Crystal record: MgMnSe2 (P-4m2)

MgMnSe2 was modelled from MgMnTe2 (P-4m2) by replacing Te by Se.

The geometry is from PBE (our DFT code, 420 eV cutoff) under symmetry constraints. Single-point runs followed with the hybrid HSE06 (our DFT code). Values from AM05+U (VASP; U = 4.5 eV on Mn d) and the machine-learned potential PET-OMat-S follow a separate relaxation.

Computing times, on virtual CPUs of a shared Intel Xeon (Granite Rapids) server
Method | k-points | One run
PBE (our DFT code) | 5×5×5 | 2.7 min on 1 CPU
AM05+U (VASP) | 5×5×5 | not given
r2SCAN+rVV10 (our DFT code) | 5×5×5 | 2.3 min on 2 CPUs
HSE06 (our DFT code) | 3×3×3 | 2.8 min on 2 CPUs
PET-OMat-S | n/a | under 1 s on 1 CPU
One run is the wall time to compute the 8-atom cell from scratch, at fixed geometry with those k-points, plus any analysis of its bands, orbitals and charges, which differs between methods.

The formation energy's elemental references include antiferromagnetic fcc Mn. In PBE, the conduction edge lies off the points of symmetry and was only roughly located, which at times puts the electron mass 10% or more off. Bulk MgMnSe2 was computed with one antiparallel order, which can lower its symmetry. At its relaxed geometry under PBE, the parallel order ends about 140 meV per magnetic atom higher, and no other order was tried.

Property | Method and value
Band gap (eV) | PBE gives 2.04, HSE06 gives 3.41, AM05+U gives 2.48
Formation energy (eV/atom) | PBE gives −0.853, PET-OMat-S gives −0.831
Volume per atom (Å³) | PBE gives 25.77, AM05+U gives 26.28, PET-OMat-S gives 26.26
Bulk modulus (GPa) | PBE gives 46, PET-OMat-S gives 46
Harmonic-mean electron mass (m_e) | PBE gives 1.382
Shear modulus (GPa) | PBE gives 15, PET-OMat-S gives 13

In PBE the gap is indirect; the valence edge is mainly Se p and Mn d; the conduction edge is mainly Mn d. r2SCAN+rVV10 in our DFT code disagrees on the formation energy, giving −1.187 eV/atom.

At 0 K, PBE finds no imaginary vibration at the zone centre.

{"space_group": "P-4m2 (No. 115)", "abc_angstrom": [4.176, 4.176, 5.91], "angles": [90, 90, 90], "sites": [["Mg", "1a", 0, 0, 0], ["Mn", "1c", 0.5, 0.5, 0.5], ["Se", "2g", 0.5, 0, 0.2592]]}

Mg has 4 Se at 2.59 Å; Mn has 4 Se at 2.53 Å.